Computed properties of Ni9Bi2SbO3 (P-3m1)

Ni9Bi2SbO3 was built from Ni3BiO (Pm-3m) by replacing 33.3% of the Bi by Sb in an ordered pattern.

How was it computed?
VASP relaxed the cell in r2SCAN, with PBE PAW potentials (O, Ni, Sb, Bi_d), a 520 eV cutoff, Gaussian smearing of 0.1 eV. A copy was also relaxed with PBEsol (VASP) and the machine-learned potential PET-MAD-S 1.6.

Computing times, on virtual CPUs of a shared Intel Xeon server
Method | k-points | One run
r2SCAN (VASP) | 7×7×5 | not given
r2SCAN (GPAW) | 7×7×5 | 15 min on 8 CPUs
PBEsol (VASP) | 7×7×5 | not given
revTPSS (VASP) | 7×7×5 | not given
MS-PBEl (VASP) | 7×7×5 | not given
PET-MAD-S 1.6 | n/a | under 1 s on 1 CPU
PBEsol+DMFT (w2dynamics) | 8×8×6 | not given
One run is the wall time to compute the 15-atom cell from scratch, at fixed geometry with those k-points, plus any analysis of its bands, orbitals and charges, which differs between methods. DMFT's k-points and times are for primitive cells, which can have fewer atoms, and one run covers its bands and all the iterations of its loop.

The properties listed below are for a state with no moment on Ni. The density of states is a broadened average over interpolated bands, and can be 20% or more from the value at the Fermi level itself.

Where are the atoms?
The crystal is trigonal (P-3m1). Its primitive cell in extended XYZ format, in Å:
15
Lattice="3.9904 0 3.9904 0 3.9904 3.9904 -4.0179 -4.0179 4.0179" pbc="T T T"
O -2.056 -2.056 6.046
O 2.028 2.028 5.953
O -2.009 -2.009 2.009
Ni 0 1.995 1.995
Ni 0.019 2.087 5.894
Ni -0.046 -2.115 6.105
Ni 1.995 0 1.995
Ni 2.087 0.019 5.894
Ni -2.115 -0.046 6.105
Ni -2.115 -2.115 4.036
Ni 1.995 1.995 3.99
Ni 2.087 2.087 7.962
Sb 0 0 0
Bi -0.073 -0.073 4.063
Bi 0.045 0.045 7.936

What does the calculation predict?
Method | Formation energy (eV/atom) | Volume per atom (Å³) | Bulk modulus (GPa) | Density of states within 0.4 eV of E_F (states/eV per atom)
r2SCAN | −0.111 | 12.80 | n/a | 0.66
PBEsol | −0.130 | 12.61 | n/a | 0.77
PET-MAD-S 1.6 | n/a | 12.56 | 145 | n/a

It has no band gap in r2SCAN, and the states at the Fermi level are mainly Ni d. In GPAW, r2SCAN gives a formation energy of −0.058 eV/atom. Dynamical mean-field theory (PBEsol+DMFT in w2dynamics; U = 8.9 eV and J = 0.93 eV on Ni d; a static U of 8 eV on O p and 2 eV on Sb p) describes the paramagnet at 600 K. Such results depend on U and J, and some true Mott insulators stay metals. The paramagnet is a Fermi liquid. It has a mass enhancement of 2.6 and no large unscreened d moment.

What is known of its stability?
At 0 K, PET-MAD-S 1.6 finds a vibration that is very soft or unstable. Its r2SCAN energy of mixing from Ni3BiO and Ni3SbO in the Pm-3m structure is −4 meV/atom.